Relaxed structures: YPb2

In YPb2, every Pb atom was replaced by In, Sn or Bi. Each began in the structure of YPb2, and the atoms and the lattice relaxed within its symmetry.

YBi2 (Cmce), relaxed in PBEsol (VASP):
{"group": "Cmce", "cell": {"a": 6.395, "b": 6.275, "c": 17.496}, "sites": [["Bi", "8e", 0.25, 0.1199, 0.75], ["Bi", "8f", 0, 0.1472, 0.0708], ["Y", "8f", 0, 0.1488, 0.3934]]}

YSn2 (Cmce), held on the lattice of YPb2, relaxed in PBEsol (VASP):
{"group": "Cmce", "cell": {"a": 6.336, "b": 6.385, "c": 16.72}, "sites": [["Sn", "8e", 0.25, 0.1281, 0.75], ["Sn", "8f", 0, 0.1416, 0.0752], ["Y", "8f", 0, 0.1386, 0.3999]]}
